Crystal record: Hg3SSeTe (Cm)

Hg3SSeTe was derived from Cd3SSeTe (Cm; itself made from CdS by substitution) by replacing Cd by Hg.

How was it computed?
The geometry is from r2SCAN (our DFT code, 500 eV cutoff) under symmetry constraints. Values from the hybrid HSE06 (our DFT code), PBEsol (our DFT code) and the hybrid HISS+SOC (our DFT code) follow a separate relaxation.

Computing times, on virtual CPUs of a shared AMD EPYC server
Method | k-points | One run
r2SCAN (our DFT code) | 6×5×6 | 1.7 min on 1 CPU
r2SCAN (VASP) | 6×5×6 | not given
PBEsol (our DFT code) | 6×5×6 | 55 s on 1 CPU
r2SCAN+D4 (VASP) | 6×5×6 | not given
mBEEF (VASP) | 6×5×6 | not given
HSE06 (our DFT code) | 4×3×4 | 54 s on 2 CPUs
HISS+SOC (our DFT code) | 4×3×4 | 3.2 min on 8 CPUs
One run is the wall time to compute the 6-atom cell from scratch, at fixed geometry with those k-points, plus any analysis of its bands, orbitals and charges, which differs between methods. Semilocal runs correct the energies, forces and stresses of HSE06 (our DFT code) and HISS+SOC (our DFT code) for a coarse k-mesh, and a single run's time leaves them out.

The formation energy's elemental references include the S8 molecule. HISS is a doubly range-separated hybrid on PBE, with exact exchange only at middle range.

Where are the atoms?
data_Hg3SSeTe
_symmetry_space_group_name_H-M 'Cm'
_symmetry_Int_Tables_number 8
_cell_length_a 14.608
_cell_length_b 4.409
_cell_length_c 6.202
_cell_angle_alpha 90
_cell_angle_beta 115.01
_cell_angle_gamma 90
loop_
_atom_site_label
_atom_site_fract_x
_atom_site_fract_y
_atom_site_fract_z
S1 0.169 0 0.4222
Se1 0.8311 0 0.0787
Hg1 0.007 0 0.0351
Hg2 0.321 0 0.3156
Hg3 0.6723 0 0.6518
Te1 0.4997 0 0.7466

What is known of its stability?
At 0 K, r2SCAN finds no imaginary vibration at the zone centre.

What does the calculation predict?
Property | Method and value
Formation energy (eV/atom) | r2SCAN gives −0.214, HSE06 gives −0.266, PBEsol gives −0.173
Volume per atom (Å³) | r2SCAN gives 30.17, HSE06 gives 30.08, PBEsol gives 29.36, HISS+SOC gives 29.09
Bulk modulus (GPa) | PBEsol gives 50
Shear modulus (GPa) | PBEsol gives 14
Debye temperature from elasticity (K) | PBEsol gives 146
Highest TO phonon at Γ (cm⁻¹) | r2SCAN gives 241, PBEsol gives 246

It has no band gap in r2SCAN. It has none in HSE06 either. The force field Stillinger-Weber disagrees on the highest TO phonon at Γ, giving 332 cm⁻¹.